Relaxed structures: BeZnGe2N4

Hydrostatic pressure was applied to BeZnGe2N4. The atoms and the lattice relaxed at each pressure.

BeZnGe2N4 (I-4), relaxed in BEEF-vdW (VASP):
{"group": "I-4", "cell": {"a": 4.407, "c": 8.756}, "sites": [["Be", "2d", 0, 0.5, 0.75], ["Ge", "2b", 0, 0, 0.5], ["Ge", "2c", 0, 0.5, 0.25], ["N", "8g", 0.227, 0.2434, 0.6348], ["Zn", "2a", 0, 0, 0]]}

BeZnGe2N4 (I-4), relaxed in r2SCAN+D3(BJ)+SOC (our DFT code):
{"group": "I-4", "cell": {"a": 4.336, "c": 8.622}, "sites": [["Be", "2d", 0, 0.5, 0.75], ["Ge", "2b", 0, 0, 0.5], ["Ge", "2c", 0, 0.5, 0.25], ["N", "8g", 0.2284, 0.2435, 0.6343], ["Zn", "2a", 0, 0, 0]]}

BeZnGe2N4 (I-4), at 1.5 GPa, relaxed in r2SCAN (our DFT code):
{"group": "I-4", "cell": {"a": 4.34, "c": 8.629}, "sites": [["Be", "2d", 0, 0.5, 0.75], ["Ge", "2b", 0, 0, 0.5], ["Ge", "2c", 0, 0.5, 0.25], ["N", "8g", 0.2284, 0.2433, 0.6343], ["Zn", "2a", 0, 0, 0]]}

BeZnGe2N4 (I-4), at 1.5 GPa, relaxed in PBEsol (our DFT code):
{"group": "I-4", "cell": {"a": 4.334, "c": 8.634}, "sites": [["Be", "2d", 0, 0.5, 0.75], ["Ge", "2b", 0, 0, 0.5], ["Ge", "2c", 0, 0.5, 0.25], ["N", "8g", 0.2281, 0.2457, 0.6344], ["Zn", "2a", 0, 0, 0]]}

BeZnGe2N4 (I-4), at 1.5 GPa, relaxed in BEEF-vdW (VASP):
{"group": "I-4", "cell": {"a": 4.394, "c": 8.733}, "sites": [["Be", "2d", 0, 0.5, 0.75], ["Ge", "2b", 0, 0, 0.5], ["Ge", "2c", 0, 0.5, 0.25], ["N", "8g", 0.2268, 0.2438, 0.6349], ["Zn", "2a", 0, 0, 0]]}

BeZnGe2N4 (I-4), at 1.5 GPa, relaxed in r2SCAN+D3(BJ)+SOC (our DFT code):
{"group": "I-4", "cell": {"a": 4.325, "c": 8.603}, "sites": [["Be", "2d", 0, 0.5, 0.75], ["Ge", "2b", 0, 0, 0.5], ["Ge", "2c", 0, 0.5, 0.25], ["N", "8g", 0.2282, 0.2439, 0.6344], ["Zn", "2a", 0, 0, 0]]}

BeZnGe2N4 (I-4), at 3 GPa, relaxed in r2SCAN (our DFT code):
{"group": "I-4", "cell": {"a": 4.329, "c": 8.61}, "sites": [["Be", "2d", 0, 0.5, 0.75], ["Ge", "2b", 0, 0, 0.5], ["Ge", "2c", 0, 0.5, 0.25], ["N", "8g", 0.2283, 0.2437, 0.6343], ["Zn", "2a", 0, 0, 0]]}

BeZnGe2N4 (I-4), at 3 GPa, relaxed in PBEsol (our DFT code):
{"group": "I-4", "cell": {"a": 4.323, "c": 8.616}, "sites": [["Be", "2d", 0, 0.5, 0.75], ["Ge", "2b", 0, 0, 0.5], ["Ge", "2c", 0, 0.5, 0.25], ["N", "8g", 0.228, 0.2461, 0.6345], ["Zn", "2a", 0, 0, 0]]}

BeZnGe2N4 (I-4), at 3 GPa, relaxed in BEEF-vdW (VASP):
{"group": "I-4", "cell": {"a": 4.381, "c": 8.712}, "sites": [["Be", "2d", 0, 0.5, 0.75], ["Ge", "2b", 0, 0, 0.5], ["Ge", "2c", 0, 0.5, 0.25], ["N", "8g", 0.2266, 0.2442, 0.635], ["Zn", "2a", 0, 0, 0]]}

BeZnGe2N4 (I-4), at 3 GPa, relaxed in r2SCAN+D3(BJ)+SOC (our DFT code):
{"group": "I-4", "cell": {"a": 4.314, "c": 8.585}, "sites": [["Be", "2d", 0, 0.5, 0.75], ["Ge", "2b", 0, 0, 0.5], ["Ge", "2c", 0, 0.5, 0.25], ["N", "8g", 0.228, 0.2443, 0.6344], ["Zn", "2a", 0, 0, 0]]}

BeZnGe2N4 (I-4), at 4.5 GPa, relaxed in r2SCAN (our DFT code):
{"group": "I-4", "cell": {"a": 4.318, "c": 8.593}, "sites": [["Be", "2d", 0, 0.5, 0.75], ["Ge", "2b", 0, 0, 0.5], ["Ge", "2c", 0, 0.5, 0.25], ["N", "8g", 0.2281, 0.2441, 0.6344], ["Zn", "2a", 0, 0, 0]]}

BeZnGe2N4 (I-4), at 4.5 GPa, relaxed in PBEsol (our DFT code):
{"group": "I-4", "cell": {"a": 4.311, "c": 8.597}, "sites": [["Be", "2d", 0, 0.5, 0.75], ["Ge", "2b", 0, 0, 0.5], ["Ge", "2c", 0, 0.5, 0.25], ["N", "8g", 0.2278, 0.2464, 0.6345], ["Zn", "2a", 0, 0, 0]]}

BeZnGe2N4 (I-4), at 4.5 GPa, relaxed in BEEF-vdW (VASP):
{"group": "I-4", "cell": {"a": 4.368, "c": 8.691}, "sites": [["Be", "2d", 0, 0.5, 0.75], ["Ge", "2b", 0, 0, 0.5], ["Ge", "2c", 0, 0.5, 0.25], ["N", "8g", 0.2265, 0.2445, 0.635], ["Zn", "2a", 0, 0, 0]]}

BeZnGe2N4 (I-4), at 4.5 GPa, relaxed in r2SCAN+D3(BJ)+SOC (our DFT code):
{"group": "I-4", "cell": {"a": 4.303, "c": 8.568}, "sites": [["Be", "2d", 0, 0.5, 0.75], ["Ge", "2b", 0, 0, 0.5], ["Ge", "2c", 0, 0.5, 0.25], ["N", "8g", 0.2279, 0.2446, 0.6345], ["Zn", "2a", 0, 0, 0]]}
